Ti2CrN3 (C2/c)

Ti2CrN3 was derived from Ti2CrN3 (C2/m; itself made from TiN by substitution) by rearranging the Ti and Cr atoms into a pattern of space group C2/c.

How was it computed?
Our DFT code relaxed the cell in PBEsol, with our DFT code's soft PAW datasets, plane waves to 420 eV, Gaussian smearing of 0.1 eV. A copy was also relaxed with the machine-learned potential MACE-MPA-0.

Computing times, on virtual CPUs of a shared Intel Xeon (Granite Rapids) server
Method | k-points | One run
PBEsol (our DFT code) | 8×8×7 | 3.3 min on 4 CPUs
r2SCAN (VASP) | 8×8×7 | not given
MACE-MPA-0 | n/a | under 1 s on 1 CPU
One run is the wall time to compute the 12-atom cell from scratch, at fixed geometry with those k-points, plus any analysis of its bands, orbitals and charges, which differs between methods.

Bulk Ti2CrN3 (C2/c order) was computed with parallel spins. At its relaxed geometry under PBEsol, the lower of two antiparallel starts ends within 15 meV per magnetic atom, so the true order is left open.

Where are the atoms?
The crystal is monoclinic (C2/c). Its primitive cell in extended XYZ format, in Å:
12
Lattice="-4.4156 -0.8186 2.3836 4.4019 -0.8913 2.383 0.0422 5.1146 0.0405" pbc="T T T"
N 1.527 3.427 1.197
N 1.499 -0.007 3.602
N -1.437 3.43 1.239
N 0.024 0.871 1.198
N -1.465 0.039 3.56
N 0.038 2.573 3.601
Ti 1.497 1.71 2.399
Ti -4.339 1.758 2.4
Ti -0.029 -0.835 2.379
Ti 2.953 -0.859 2.379
Cr -1.449 1.734 2.4
Cr -2.919 -0.811 2.379

What does the calculation predict?
Property | Method and value
Formation energy (eV/atom) | PBEsol gives −1.453, MACE-MPA-0 gives −1.333
Spin moment per atom (μB) | PBEsol gives 0.27
Volume per atom (Å³) | PBEsol gives 8.98, MACE-MPA-0 gives 9.10
Bulk modulus (GPa) | MACE-MPA-0 gives 233

It has no band gap in PBEsol, and the states at the Fermi level are mainly Ti d and Cr d. The hybrid HSE06 in our DFT code has no result, as its electronic state failed the program's own checks.

What is known of its stability?
At 0 K, PBEsol finds no imaginary vibration at the zone centre. In PBEsol another ordering, of space group Immm, lies 11 meV/atom lower.